Relaxed structures: NbW3S4Se4

The amount of P in NbW3S4Se4 was varied, by putting it in place of one Se atom (site 2 of 4) in cells of 36 and 12 atoms. In each cell the atoms and the lattice relaxed.

P substituting for Se (site 2 of 4) in NbW3S4Se4 (P3m1), 8.33% P, relaxed in PBE+D3(BJ) (VASP):
{"group": "P31m", "cell": {"a": 5.604, "c": 24.859}, "sites": [["Nb", "3c", 0, 0.6664, 0.1229], ["P", "1a", 0, 0, 0.0598], ["S", "1a", 0, 0, 0.6889], ["S", "2b", "1/3", "2/3", 0.6889], ["S", "3c", 0, 0.6666, 0.3144], ["S", "3c", 0, 0.6667, 0.4389], ["S", "3c", 0, 0.6677, 0.9385], ["Se", "1a", 0, 0, 0.1946], ["Se", "1a", 0, 0, 0.5582], ["Se", "2b", "1/3", "2/3", 0.0521], ["Se", "2b", "1/3", "2/3", 0.1949], ["Se", "2b", "1/3", "2/3", 0.5582], ["Se", "3c", 0, 0.6664, 0.8079], ["W", "1a", 0, 0, 0.3767], ["W", "1a", 0, 0, 0.8768], ["W", "2b", "1/3", "2/3", 0.3767], ["W", "2b", "1/3", "2/3", 0.877], ["W", "3c", 0, 0.6667, 0.6272]]}

P substituting for Se (site 2 of 4) in NbW3S4Se4 (P3m1), 25% P, relaxed in PBE+D3(BJ) (VASP):
12
Lattice="1.6113 -2.7908 0 1.6113 2.7908 0 0 0 24.7718" pbc="T T T"
P 1.611 0.93 1.337
Nb 1.611 -0.93 2.931
Se 1.611 0.93 4.763
S 1.611 -0.93 7.767
W 1.611 0.93 9.32
S 1.611 -0.93 10.87
Se 1.611 0.93 13.84
W 1.611 -0.93 15.559
S 1.611 0.93 17.097
Se 1.611 -0.93 20.056
W 1.611 0.93 21.776
S 1.611 -0.93 23.315
